Ni2Ga2Sn (P-4c2)

The starting structure is that of Ru2Sn3 (P-4c2), with Ru replaced by Ni, and the Sn on one of its sites replaced by Ga.

VASP relaxed the atoms and the lattice in PBE, with PBE PAW potentials (Ni_pv, Ga_d, Sn_d), a 520 eV cutoff, Gaussian smearing of 0.1 eV and 5×5×3 k-points along the computed cell's own vectors. The spins are collinear and spin–orbit coupling is left out, so no moment has an orbital part. An atom's moment is the part within a sphere round it, so the atoms' moments needn't add up to the cell's.

Computing times, on virtual CPUs of a shared Intel Xeon server
Method | k-points | Work | Runs | Total CPU time
PBE (VASP) | 5×5×3 | 1 cell of 20 atoms, relaxed | 5 | 3.2 h
A total includes any relaxation, mostly from another method's geometry, and further runs for band edges, spin states, other properties or references, whose cells and meshes can differ.

A machine-learned potential finds that the relaxed structure, once disturbed, distorts and gains about 83 meV per atom or more. The PBE formation energy is against the pure elements, each relaxed by the same method, and has no fitted corrections. In a test on known compounds, such values lay typically 0.05 eV per atom from measured enthalpies, and over 0.18 in one case of ten. It doesn't show whether the crystal is stable against other compounds.

Net spin moment of the 20-atom cell: PBE gives 0.00 μB
Formation energy: PBE gives −0.158 eV/atom
Volume: PBE gives 16.17 Å³ per atom

In PBE the state given has no atom with a moment of 0.1 μB or more, and no gap or one of under 0.1 eV. Its spins started with sizes of 1.5 μB on Ni. The crystal was first relaxed from a start with parallel spins, and two other patterns of signs were then tried at that geometry. Both ended with much the same moments as the first. An order that wasn't tried may lie lower. The relaxation kept the symmetry of the atoms and their starting spins. Any distortions of under 0.02 Å were then averaged out.

The crystal is tetragonal (P-4c2). Its 20-atom cell in fractional coordinates:
a, b, c = 5.803, 5.803, 9.6 Å; α, β, γ = 90°, 90°, 90°
Ni 0.5 0 0.1031
Ni 0 0.5 0.8969
Ni 0 0 0.5
Ni 0 0.5 0.3969
Ni 0.5 0 0.6031
Ni 0 0 0
Ni 0.5 0.5 0.25
Ni 0.5 0.5 0.75
Ga 0.2388 0.3344 0.0798
Ga 0.3344 0.2388 0.4202
Ga 0.3344 0.7612 0.9202
Ga 0.6656 0.2388 0.9202
Ga 0.2388 0.6656 0.5798
Ga 0.6656 0.7612 0.4202
Ga 0.7612 0.3344 0.5798
Ga 0.7612 0.6656 0.0798
Sn 0.8139 0.8139 0.75
Sn 0.1861 0.8139 0.25
Sn 0.8139 0.1861 0.25
Sn 0.1861 0.1861 0.75

Spin moments in μB, in the same order of atoms:
PBE: 0.00 0.00 0.00 0.00 0.00 0.00 0.00 0.00 0.00 0.00 0.00 0.00 0.00 0.00 0.00 0.00 0.00 0.00 0.00 0.00